Relaxed structures: WO3

In WO3, one W atom in 8 was replaced by Mg, Fe or Au. All runs used one cell of 32 atoms, in which the atoms and the lattice relaxed.

WO3 (P4/ncc), relaxed in r2SCAN+rVV10:
{"group": "P4/ncc", "origin": 2, "cell": {"a": 5.189, "c": 7.901}, "sites": [["O", "4c", 0.25, 0.25, 0.0063], ["O", "8f", 0.0512, 0.5512, 0.25], ["W", "4c", 0.25, 0.25, 0.2859]]}

Mg substituting for W in WO3 (P4/ncc), 1 in 8, spin-polarized, relaxed in r2SCAN (doubtful: the cells may differ in a second way, such as a distortion that only some of them made, so their differences needn't come from the stated change):
{"group": "Fmm2", "cell": {"a": 10.948, "b": 15.049, "c": 10.982}, "sites": [["Mg", "4a", 0, 0, 0.8675], ["O", "8c", 0, 0.1232, 0.3693], ["O", "8c", 0, 0.1323, 0.8591], ["O", "8d", 0.1198, 0, 0.7282], ["O", "8d", 0.1236, 0, 0.2437], ["O", "8d", 0.1255, 0, 0.4952], ["O", "8d", 0.129, 0, 0.9925], ["O", "16e", 0.1251, 0.2488, 0.0039], ["O", "16e", 0.1271, 0.2432, 0.2521], ["O", "16e", 0.2417, 0.124, 0.6261], ["W", "4a", 0, 0, 0.3902], ["W", "8b", 0.25, 0.25, 0.1474], ["W", "8c", 0, 0.2458, 0.8976], ["W", "8d", 0.2269, 0, 0.1166]]}

Mg substituting for W in WO3 (P4/ncc), 1 in 8, spin-polarized, relaxed in PBEsol (doubtful: the cells may differ in a second way, such as a distortion that only some of them made, so their differences needn't come from the stated change):
{"group": "Fmm2", "cell": {"a": 10.906, "b": 15.146, "c": 10.923}, "sites": [["Mg", "4a", 0, 0, 0.8627], ["O", "8c", 0, 0.1233, 0.37], ["O", "8c", 0, 0.1326, 0.8629], ["O", "8d", 0.1223, 0, 0.2449], ["O", "8d", 0.123, 0, 0.7264], ["O", "8d", 0.1262, 0, 0.4957], ["O", "8d", 0.1302, 0, 0.9913], ["O", "16e", 0.1256, 0.2497, 0.5046], ["O", "16e", 0.1262, 0.245, 0.2529], ["O", "16e", 0.2458, 0.1249, 0.6257], ["W", "4a", 0, 0, 0.389], ["W", "8b", 0.25, 0.25, 0.1454], ["W", "8c", 0, 0.2469, 0.8957], ["W", "8d", 0.2289, 0, 0.118]]}

Mg substituting for W in WO3 (P4/ncc), 1 in 8, spin-polarized, relaxed in r2SCAN+rVV10 (doubtful: the cells may differ in a second way, such as a distortion that only some of them made, so their differences needn't come from the stated change):
{"group": "Fmm2", "cell": {"a": 10.912, "b": 15.023, "c": 10.949}, "sites": [["Mg", "4a", 0, 0, 0.8672], ["O", "8c", 0, 0.1234, 0.3699], ["O", "8c", 0, 0.1319, 0.858], ["O", "8d", 0.1196, 0, 0.7281], ["O", "8d", 0.1233, 0, 0.2441], ["O", "8d", 0.1259, 0, 0.4955], ["O", "8d", 0.1288, 0, 0.9921], ["O", "16e", 0.1255, 0.2483, 0.004], ["O", "16e", 0.1267, 0.2428, 0.2524], ["O", "16e", 0.2409, 0.124, 0.6263], ["W", "4a", 0, 0, 0.3901], ["W", "8b", 0.25, 0.25, 0.1471], ["W", "8c", 0, 0.2455, 0.8971], ["W", "8d", 0.227, 0, 0.1165]]}

Au substituting for W in WO3 (P4/ncc), 1 in 8, spin-polarized, relaxed in r2SCAN (doubtful):
{"group": "I4", "cell": {"a": 7.397, "c": 15.687}, "sites": [["Au", "2a", 0, 0, 0.621], ["O", "2a", 0, 0, 0.2484], ["O", "2a", 0, 0, 0.4989], ["O", "2a", 0, 0, 0.7469], ["O", "2a", 0, 0, 0.9953], ["O", "4b", 0, 0.5, 0.0011], ["O", "4b", 0, 0.5, 0.2535], ["O", "8c", 0.0465, 0.2492, 0.8745], ["O", "8c", 0.0469, 0.2492, 0.376], ["O", "8c", 0.0492, 0.7513, 0.1247], ["O", "8c", 0.0603, 0.7419, 0.6224], ["W", "2a", 0, 0, 0.1075], ["W", "2a", 0, 0, 0.3594], ["W", "2a", 0, 0, 0.8606], ["W", "4b", 0, 0.5, 0.141], ["W", "4b", 0, 0.5, 0.3903]]}

Au substituting for W in WO3 (P4/ncc), 1 in 8, spin-polarized, relaxed in PBEsol (doubtful):
{"group": "I4", "cell": {"a": 7.478, "c": 15.336}, "sites": [["Au", "2a", 0, 0, 0.6208], ["O", "2a", 0, 0, 0.2501], ["O", "2a", 0, 0, 0.4941], ["O", "2a", 0, 0, 0.7484], ["O", "2a", 0, 0, 0.9989], ["O", "4b", 0, 0.5, 0.0013], ["O", "4b", 0, 0.5, 0.2526], ["O", "8c", 0.0407, 0.2492, 0.8761], ["O", "8c", 0.0409, 0.2519, 0.3727], ["O", "8c", 0.0439, 0.7507, 0.126], ["O", "8c", 0.0529, 0.7432, 0.6219], ["W", "2a", 0, 0, 0.1175], ["W", "2a", 0, 0, 0.3713], ["W", "2a", 0, 0, 0.8661], ["W", "4b", 0, 0.5, 0.1348], ["W", "4b", 0, 0.5, 0.3845]]}

Au substituting for W in WO3 (P4/ncc), 1 in 8, spin-polarized, relaxed in r2SCAN+rVV10:
{"group": "I4", "cell": {"a": 7.359, "c": 15.612}, "sites": [["Au", "2a", 0, 0, 0.6203], ["O", "2a", 0, 0, 0.2482], ["O", "2a", 0, 0, 0.4978], ["O", "2a", 0, 0, 0.7464], ["O", "2a", 0, 0, 0.9951], ["O", "4b", 0, 0.5, 0.0017], ["O", "4b", 0, 0.5, 0.254], ["O", "8c", 0.0527, 0.2492, 0.8745], ["O", "8c", 0.0533, 0.2494, 0.376], ["O", "8c", 0.0537, 0.7512, 0.1248], ["O", "8c", 0.0653, 0.7421, 0.6222], ["W", "2a", 0, 0, 0.108], ["W", "2a", 0, 0, 0.36], ["W", "2a", 0, 0, 0.8606], ["W", "4b", 0, 0.5, 0.1409], ["W", "4b", 0, 0.5, 0.3902]]}

Au substituting for W in WO3 (P4/ncc), 1 in 8, spin-polarized, relaxed in HSE06:
{"group": "I4", "cell": {"a": 7.407, "c": 15.779}, "sites": [["Au", "2a", 0, 0, 0.6235], ["O", "2a", 0, 0, 0.2474], ["O", "2a", 0, 0, 0.5032], ["O", "2a", 0, 0, 0.7476], ["O", "2a", 0, 0, 0.9946], ["O", "4b", 0, 0.5, 0.2526], ["O", "4b", 0, 0.5, 0.4999], ["O", "8c", 0.0344, 0.2483, 0.3762], ["O", "8c", 0.0345, 0.2492, 0.874], ["O", "8c", 0.0397, 0.7517, 0.1236], ["O", "8c", 0.0472, 0.7428, 0.6241], ["W", "2a", 0, 0, 0.1054], ["W", "2a", 0, 0, 0.3562], ["W", "2a", 0, 0, 0.8601], ["W", "4b", 0, 0.5, 0.1419], ["W", "4b", 0, 0.5, 0.3908]]}
